MgZnPb2Bi4 (P4/mmm)

MgZnPb2Bi4 was derived from CdSnBi2 (P4/mmm) by replacing Cd by Mg, then replacing Sn by Pb, then making a 1 + 1 superlattice of Mg and Zn (001) planes.

How was it computed?
Structure relaxed by PBEsol in the program VASP. Also run on that structure: the hybrid HSE06 (VASP). Relaxed separately: the machine-learned potential PET-OMat-S.

Computing times, on virtual CPUs of a shared Intel Xeon server
Method | k-points | One run
PBEsol (VASP) | 9×9×3 | not given
r2SCAN (GPAW) | 9×9×3 | 4.1 min on 6 CPUs
MS-B86bl (VASP) | 9×9×3 | not given
HSE06 (VASP) | 8×8×4 | not given
PET-OMat-S | n/a | under 1 s on 1 CPU
One run is the wall time to compute the 8-atom cell from scratch, at fixed geometry with those k-points, plus any analysis of its bands, orbitals and charges, which differs between methods. HSE06 (VASP) takes its exact exchange from every second k-point along each axis.

A machine-learned potential finds that this structure, once disturbed, distorts and gains at least 19 meV per atom. HSE06 tends to make a metal's bands too wide and its moments too large, so a GGA is often nearer to measurement. The density of states is a broadened average over interpolated bands, and can be 20% or more from the value at the Fermi level itself. The k-mesh alone can make changes of about 3% in the density of states, so its trend here is hardly resolved.

Where are the atoms?
The crystal is tetragonal (P4/mmm). Its primitive cell in POSCAR format:
MgZnPb2Bi4
1.0
3.9646 0 0
0 3.9646 0
0 0 14.0265
Zn Mg Pb Bi
1 1 2 4
Direct
0 0 0
0 0 0.5
0 0 0.2454
0 0 0.7546
0.5 0.5 0.1105
0.5 0.5 0.6148
0.5 0.5 0.3852
0.5 0.5 0.8895

What is known of its stability?
At 0 K, PET-OMat-S finds a vibration that is very soft or unstable. In PBEsol it is unstable against its elements.

What does the calculation predict?
Formation energy (eV/atom): PBEsol gives 0.039, PET-OMat-S gives 0.065
Volume per atom (Å³): PBEsol gives 27.56, PET-OMat-S gives 29.11
Density of states within 0.4 eV of E_F (states/eV per atom): PBEsol gives 0.51, HSE06 gives 0.45

It has no band gap in PBEsol. It has none in HSE06 either.